Relaxed structures: Zn3SSe2

One point defect at a time was put into Zn3SSe2: Zn vacancy (next to 3 S and 1 Se); Zn vacancy (next to 4 Se); S-on-Se antisite (site 1 of 2). The perfect cell has 36 atoms. Its lattice was held, and the atoms relaxed.

Zn3SSe2 (P63mc), relaxed in PBE (VASP):
{"group": "P6_3mc", "cell": {"a": 3.982, "c": 19.624}, "sites": [["S", "2b", "1/3", "2/3", 0.5413], ["Se", "2b", "1/3", "2/3", 0.2066], ["Se", "2b", "1/3", "2/3", 0.8777], ["Zn", "2b", "1/3", "2/3", 0.0046], ["Zn", "2b", "1/3", "2/3", 0.3331], ["Zn", "2b", "1/3", "2/3", 0.6616]]}

A neutral Zn vacancy (next to 3 S and 1 Se) in Zn3SSe2 (P63mc), 36-atom cell, spin-polarized, relaxed in PBE (VASP):
{"group": "P31m", "cell": {"a": 6.897, "c": 19.624}, "sites": [["S", "1a", 0, 0, 0.4589], ["S", "2b", "1/3", "2/3", 0.4585], ["S", "3c", 0, 0.3456, 0.9599], ["Se", "1a", 0, 0, 0.1139], ["Se", "1a", 0, 0, 0.7958], ["Se", "2b", "1/3", "2/3", 0.1222], ["Se", "2b", "1/3", "2/3", 0.7933], ["Se", "3c", 0, 0.3323, 0.6227], ["Se", "3c", 0, 0.3324, 0.2925], ["Zn", "1a", 0, 0, 0.3383], ["Zn", "1a", 0, 0, 0.67], ["Zn", "2b", "1/3", "2/3", 0.3375], ["Zn", "2b", "1/3", "2/3", 0.6676], ["Zn", "2b", "1/3", "2/3", 0.9921], ["Zn", "3c", 0, 0.3223, 0.1643], ["Zn", "3c", 0, 0.3333, 0.4955], ["Zn", "3c", 0, 0.336, 0.8437]]}

A neutral Zn vacancy (next to 4 Se) in Zn3SSe2 (P63mc), 36-atom cell, spin-polarized, relaxed in PBE (VASP):
{"group": "P31m", "cell": {"a": 6.897, "c": 19.624}, "sites": [["S", "1a", 0, 0, 0.9592], ["S", "2b", "1/3", "2/3", 0.96], ["S", "3c", 0, 0.6667, 0.4582], ["Se", "1a", 0, 0, 0.2856], ["Se", "1a", 0, 0, 0.6221], ["Se", "2b", "1/3", "2/3", 0.2922], ["Se", "2b", "1/3", "2/3", 0.622], ["Se", "3c", 0, 0.6664, 0.7937], ["Se", "3c", 0, 0.685, 0.1244], ["Zn", "1a", 0, 0, 0.494], ["Zn", "1a", 0, 0, 0.8402], ["Zn", "2b", "1/3", "2/3", 0.1633], ["Zn", "2b", "1/3", "2/3", 0.4939], ["Zn", "2b", "1/3", "2/3", 0.8406], ["Zn", "3c", 0, 0.6665, 0.9993], ["Zn", "3c", 0, 0.6666, 0.6672], ["Zn", "3c", 0, 0.6786, 0.3367]]}

A neutral S-on-Se antisite (site 1 of 2) in Zn3SSe2 (P63mc), 36-atom cell, relaxed in PBE (VASP):
{"group": "P31m", "cell": {"a": 6.897, "c": 19.624}, "sites": [["S", "1a", 0, 0, 0.1222], ["S", "1a", 0, 0, 0.4588], ["S", "2b", "1/3", "2/3", 0.4575], ["S", "3c", 0, 0.3315, 0.9602], ["Se", "1a", 0, 0, 0.7935], ["Se", "2b", "1/3", "2/3", 0.1229], ["Se", "2b", "1/3", "2/3", 0.7944], ["Se", "3c", 0, 0.3313, 0.2918], ["Se", "3c", 0, 0.3339, 0.6223], ["Zn", "1a", 0, 0, 0.3386], ["Zn", "1a", 0, 0, 0.6667], ["Zn", "1a", 0, 0, 0.9998], ["Zn", "2b", "1/3", "2/3", 0.3365], ["Zn", "2b", "1/3", "2/3", 0.6675], ["Zn", "2b", "1/3", "2/3", 0.9962], ["Zn", "3c", 0, 0.3214, 0.1647], ["Zn", "3c", 0, 0.3322, 0.8395], ["Zn", "3c", 0, 0.3342, 0.495]]}
